Relaxed structures: BaMgZnGa2

In BaMgZnGa2, every Zn atom was replaced by Ag, Cd or In. Each began in the structure of BaMgZnGa2, and the atoms and the lattice relaxed within its symmetry.

BaMgAgGa2 (F222), relaxed in PBEsol (VASP):
{"group": "F222", "cell": {"a": 6.596, "b": 10.739, "c": 19.95}, "sites": [["Ag", "4c", 0.25, 0.25, 0.25], ["Ag", "8h", 0.25, 0.25, 0.0814], ["Ba", "4b", 0, 0, 0.5], ["Ba", "8g", 0, 0, 0.1662], ["Ga", "8f", 0, 0.1162, 0], ["Ga", "16k", 0.0164, 0.1178, 0.3335], ["Mg", "4d", 0.25, 0.25, 0.75], ["Mg", "8h", 0.25, 0.25, 0.5828]]}

BaMgCdGa2 (F222), relaxed in PBEsol (VASP):
{"group": "F222", "cell": {"a": 6.526, "b": 11.454, "c": 19.662}, "sites": [["Ba", "4a", 0, 0, 0], ["Ba", "8g", 0, 0, 0.3333], ["Cd", "4d", 0.25, 0.25, 0.75], ["Cd", "8h", 0.25, 0.25, 0.5822], ["Ga", "8f", 0, 0.1103, 0.5], ["Ga", "16k", 0.0029, 0.1114, 0.8336], ["Mg", "4c", 0.25, 0.25, 0.25], ["Mg", "8h", 0.25, 0.25, 0.0827]]}

BaMgInGa2 (F222), relaxed in PBEsol (VASP):
{"group": "F222", "cell": {"a": 6.5, "b": 11.592, "c": 19.65}, "sites": [["Ba", "4b", 0, 0, 0.5], ["Ba", "8g", 0, 0, 0.1669], ["Ga", "8f", 0, 0.109, 0], ["Ga", "16k", 0.0064, 0.1107, 0.6661], ["In", "4c", 0.25, 0.25, 0.25], ["In", "8h", 0.25, 0.25, 0.0817], ["Mg", "4d", 0.25, 0.25, 0.75], ["Mg", "8h", 0.25, 0.25, 0.5832]]}

BaMgCdGa2 (F222), held on the lattice of BaMgZnGa2, relaxed in r2SCAN (VASP):
{"group": "F222", "cell": {"a": 6.501, "b": 11.173, "c": 19.54}, "sites": [["Ba", "4a", 0, 0, 0], ["Ba", "8g", 0, 0, 0.3333], ["Cd", "4d", 0.25, 0.25, 0.75], ["Cd", "8h", 0.25, 0.25, 0.5824], ["Ga", "8f", 0, 0.1112, 0.5], ["Ga", "16k", 0, 0.1121, 0.1665], ["Mg", "4c", 0.25, 0.25, 0.25], ["Mg", "8h", 0.25, 0.25, 0.0828]]}

BaMgCdGa2 (F222), held on the lattice of BaMgZnGa2, relaxed in PBEsol (VASP):
{"group": "F222", "cell": {"a": 6.448, "b": 11.042, "c": 19.353}, "sites": [["Ba", "4b", 0, 0, 0.5], ["Ba", "8g", 0, 0, 0.1667], ["Cd", "4c", 0.25, 0.25, 0.25], ["Cd", "8h", 0.25, 0.25, 0.0822], ["Ga", "8f", 0, 0.1112, 0], ["Ga", "16k", 0.0027, 0.1122, 0.3336], ["Mg", "4d", 0.25, 0.25, 0.75], ["Mg", "8h", 0.25, 0.25, 0.5829]]}
